Orthorhombic SrGa2Al4 from first principles

This crystal was modelled from BaGa2Al4 (Cmmm) by replacing Ba by Sr.

How was it computed?
We optimised the atoms and lattice with plane-wave r2SCAN in our DFT code, keeping the symmetry. For comparison we relaxed it with PBEsol (our DFT code), the machine-learned potential PET-OMAD-S and TM (VASP).

Computing times, on virtual CPUs of a shared AMD EPYC server
Method | k-points | One run
r2SCAN (our DFT code) | 9×9×9 | 54 s on 1 CPU
r2SCAN (VASP) | 9×9×9 | not given
PBEsol (our DFT code) | 9×9×9 | 63 s on 1 CPU
r2SCAN+SOC (our DFT code) | 9×9×9 | 2.2 min on 2 CPUs
TM (VASP) | 9×9×9 | not given
HSE06 (our DFT code) | 7×7×7 | 84 s on 4 CPUs
PET-OMAD-S | n/a | under 1 s on 1 CPU
One run is the wall time to compute the 7-atom cell from scratch, at fixed geometry with those k-points, plus any analysis of its bands, orbitals and charges, which differs between methods.

TM is Tao and Mo's meta-GGA, which comes from an expansion of the density matrix. The density of states is a broadened average over interpolated bands, and can be 20% or more from the value at the Fermi level itself.

Where are the atoms?
The crystal is orthorhombic (Cmmm). Its primitive cell in extended XYZ format, in Å:
7
Lattice="2.1791 -7.5846 0 2.1791 7.5846 0 0 0 4.1759" pbc="T T T"
Al 2.179 -2.917 0
Al 2.179 2.917 0
Al 2.179 -4.767 2.088
Al 2.179 4.767 2.088
Ga 2.179 -1.311 2.088
Ga 2.179 1.311 2.088
Sr 0 0 0

What does the calculation predict?
Formation energy (eV/atom): r2SCAN gives −0.241, PBEsol gives −0.225, PET-OMAD-S gives −0.216, TM gives −0.208
Volume per atom (Å³): r2SCAN gives 19.72, PBEsol gives 19.51, PET-OMAD-S gives 19.48, TM gives 19.23
Bulk modulus (GPa): PBEsol gives 60, PET-OMAD-S gives 58
Density of states at E_F (states/eV per atom): r2SCAN gives 0.44, PBEsol gives 0.45, TM gives 0.46
Shear modulus (GPa): PBEsol gives 17, PET-OMAD-S gives 20
Debye temperature from elasticity (K): PBEsol gives 257, PET-OMAD-S gives 277

It has no band gap in r2SCAN. It has none in HSE06 either.

What is known of its stability?
At 0 K, PBEsol finds an imaginary vibration in a supercell of 189 atoms, which may only come from too few k-points, though the hybrid HSE06 in our DFT code finds no imaginary vibration at the zone centre.